Relaxed structures: TiO2

In TiO2, one Ti atom in 8 was replaced by Pd or Bi. All runs used one cell of 24 atoms, in which the atoms and the lattice relaxed.

Bi substituting for Ti in TiO2 (Pbcn), 1 in 8, relaxed in r2SCAN (VASP):
24
Lattice="-4.5865 0 -4.9615 4.6546 0 -5.025 4.6206 -5.6028 -0.0318" pbc="T T T"
Ti 0.06 -1.006 -8.738
Ti 2.411 -3.832 -8.639
O 5.775 -4.891 -7.916
O 1.322 -2.13 -7.9
O -0.909 -0.496 -7.201
O 3.419 -3.449 -7.048
Ti 4.706 -4.638 -6.287
Ti 2.353 -1.797 -6.257
O 1.287 -3.449 -5.467
O 1.074 -0.676 -5.425
O 5.873 -3.53 -5.324
O -3.626 -0.496 -5.251
O 3.576 -4.992 -4.675
O 8.172 -4.891 -4.662
O 3.384 -2.13 -4.615
O -1.15 -2.209 -4.406
Ti 2.295 -3.832 -3.875
Ti 0.026 -0.917 -3.745
O 1.201 -2.209 -3.084
O 5.716 -4.992 -2.879
O 3.419 -3.53 -2.229
O -1.023 -0.676 -2.065
Ti 4.586 -4.638 -1.266
Bi 2.319 -1.83 -1.264

Bi substituting for Ti in TiO2 (Pbcn), 1 in 8, relaxed in PBEsol (VASP):
24
Lattice="-4.578 0 -4.9375 4.6495 0 -5.0039 4.6138 -5.5871 -0.0332" pbc="T T T"
Ti 0.063 -1.015 -8.699
Ti 2.412 -3.833 -8.593
O 5.769 -4.875 -7.879
O 1.325 -2.126 -7.865
O -0.903 -0.488 -7.172
O 3.418 -3.434 -7.013
Ti 4.703 -4.617 -6.262
Ti 2.352 -1.778 -6.23
O 1.286 -3.434 -5.447
O 1.075 -0.674 -5.401
O 5.866 -3.524 -5.293
O -3.621 -0.488 -5.221
O 3.572 -4.979 -4.66
O 8.162 -4.875 -4.647
O 3.378 -2.126 -4.595
O -1.143 -2.207 -4.377
Ti 2.291 -3.833 -3.867
Ti 0.027 -0.916 -3.728
O 1.197 -2.207 -3.079
O 5.709 -4.979 -2.863
O 3.415 -3.524 -2.23
O -1.021 -0.674 -2.056
Ti 4.578 -4.617 -1.26
Bi 2.316 -1.823 -1.259
